Crystal record: GaAlIn4P3Sb3 (Pmm2)

GaAlIn4P3Sb3 was derived from GaAl5P3Sb3 (Pmm2; itself made from AlSb by substitution) by replacing 80% of the Al by In in an ordered pattern.

We optimised the atoms and lattice with plane-wave r2SCAN in VASP, keeping the symmetry. We then ran the hybrid HSE06 (VASP) on the result. For comparison we relaxed it with PBEsol (VASP).

Computing times, on virtual CPUs of a shared Intel Xeon server
Method | k-points | One run
r2SCAN (VASP) | 7×3×5 | 4.4 min on 2 CPUs
PBEsol (VASP) | 7×3×5 | 4.1 min on 1 CPU
TM (VASP) | 7×3×5 | 2.6 min on 4 CPUs
HSE06 (VASP) | 4×2×3 | 9.5 min on 16 CPUs
One run is the wall time to compute the 12-atom cell from scratch, at fixed geometry with those k-points, plus any analysis of its bands, orbitals and charges, which differs between methods.

Spin-orbit coupling is left out of the properties listed below, though the crystal holds Sb. The formation energy's elemental references include orthorhombic P.

data_GaAlIn4P3Sb3
_symmetry_space_group_name_H-M 'Pmm2'
_symmetry_Int_Tables_number 25
_cell_length_a 4.289
_cell_length_b 12.986
_cell_length_c 6.043
_cell_angle_alpha 90
_cell_angle_beta 90
_cell_angle_gamma 90
loop_
_atom_site_label
_atom_site_fract_x
_atom_site_fract_y
_atom_site_fract_z
In1 0 0.1453 0.0206
Al1 0.5 0 0.5153
In2 0.5 0.3142 0.4753
P1 0 0 0.7261
P2 0.5 0.1424 0.2644
Ga1 0 0.5 0.9811
Sb1 0 0.3254 0.7633
Sb2 0.5 0.5 0.2304

Property | Method and value
Band gap (eV) | r2SCAN gives 0.20, HSE06 gives 0.48, PBEsol gives 0.00
Formation energy (eV/atom) | r2SCAN gives −0.311, PBEsol gives −0.160
Volume per atom (Å³) | r2SCAN gives 28.05, PBEsol gives 27.70
Bulk modulus (GPa) | r2SCAN gives 58, PBEsol gives 56

The r2SCAN gap is so narrow that the bands may be crossed or inverted.

At 0 K, PBEsol finds no imaginary vibration at the zone centre. Its r2SCAN energy of mixing from GaAl5P3Sb3 and GaIn5P3Sb3 in the Pmm2 structure is −3 meV/atom.